Relaxed structures: MgMoIr2

In MgMoIr2, every Ir atom was replaced by Cu, Rh or Au. Each began in the structure of MgMoIr2, and the atoms and the lattice relaxed within its symmetry.

MgMoIr2 (P4/mmm), relaxed in LDA (ABINIT):
{"group": "P4/mmm", "cell": {"a": 2.821, "c": 7.255}, "sites": [["Ir", "2h", 0.5, 0.5, 0.2566], ["Mg", "1a", 0, 0, 0], ["Mo", "1b", 0, 0, 0.5]]}

MgMoCu2 (P4/mmm), relaxed in r2SCAN (VASP):
{"group": "P4/mmm", "cell": {"a": 2.74, "c": 7.497}, "sites": [["Cu", "2h", 0.5, 0.5, 0.2517], ["Mg", "1a", 0, 0, 0], ["Mo", "1b", 0, 0, 0.5]]}

MgMoCu2 (P4/mmm), relaxed in LDA (ABINIT):
{"group": "P4/mmm", "cell": {"a": 2.695, "c": 7.391}, "sites": [["Cu", "2h", 0.5, 0.5, 0.2522], ["Mg", "1a", 0, 0, 0], ["Mo", "1b", 0, 0, 0.5]]}

MgMoCu2 (P4/mmm), relaxed in TM (VASP):
{"group": "P4/mmm", "cell": {"a": 2.725, "c": 7.488}, "sites": [["Cu", "2h", 0.5, 0.5, 0.2517], ["Mg", "1a", 0, 0, 0], ["Mo", "1b", 0, 0, 0.5]]}

MgMoRh2 (P4/mmm), relaxed in LDA (ABINIT):
{"group": "P4/mmm", "cell": {"a": 2.823, "c": 7.116}, "sites": [["Mg", "1a", 0, 0, 0], ["Mo", "1b", 0, 0, 0.5], ["Rh", "2h", 0.5, 0.5, 0.2545]]}

MgMoRh2 (P4/mmm), relaxed in TM (VASP):
{"group": "P4/mmm", "cell": {"a": 2.856, "c": 7.176}, "sites": [["Mg", "1a", 0, 0, 0], ["Mo", "1b", 0, 0, 0.5], ["Rh", "2h", 0.5, 0.5, 0.2533]]}

MgMoAu2 (P4/mmm), unstable to distortion according to a learned potential, relaxed in r2SCAN (VASP):
{"group": "P4/mmm", "cell": {"a": 2.857, "c": 8.14}, "sites": [["Au", "2h", 0.5, 0.5, 0.2485], ["Mg", "1a", 0, 0, 0], ["Mo", "1b", 0, 0, 0.5]]}

MgMoAu2 (P4/mmm), unstable to distortion according to a learned potential, relaxed in LDA (ABINIT):
{"group": "P4/mmm", "cell": {"a": 2.804, "c": 8.094}, "sites": [["Au", "2h", 0.5, 0.5, 0.2503], ["Mg", "1a", 0, 0, 0], ["Mo", "1b", 0, 0, 0.5]]}

MgMoAu2 (P4/mmm), unstable to distortion according to a learned potential, relaxed in TM (VASP):
{"group": "P4/mmm", "cell": {"a": 2.836, "c": 8.165}, "sites": [["Au", "2h", 0.5, 0.5, 0.2499], ["Mg", "1a", 0, 0, 0], ["Mo", "1b", 0, 0, 0.5]]}

MgMoAu2 (P4/mmm), held on the lattice of MgMoIr2, relaxed in r2SCAN (VASP):
{"group": "P4/mmm", "cell": {"a": 2.869, "c": 7.239}, "sites": [["Au", "2h", 0.5, 0.5, 0.2396], ["Mg", "1a", 0, 0, 0], ["Mo", "1b", 0, 0, 0.5]]}

MgMoAu2 (P4/mmm), held on the lattice of MgMoIr2, relaxed in LDA (ABINIT):
{"group": "P4/mmm", "cell": {"a": 2.821, "c": 7.256}, "sites": [["Au", "2h", 0.5, 0.5, 0.2421], ["Mg", "1a", 0, 0, 0], ["Mo", "1b", 0, 0, 0.5]]}

MgMoAu2 (P4/mmm), held on the lattice of MgMoIr2, relaxed in TM (VASP):
{"group": "P4/mmm", "cell": {"a": 2.849, "c": 7.275}, "sites": [["Au", "2h", 0.5, 0.5, 0.2406], ["Mg", "1a", 0, 0, 0], ["Mo", "1b", 0, 0, 0.5]]}
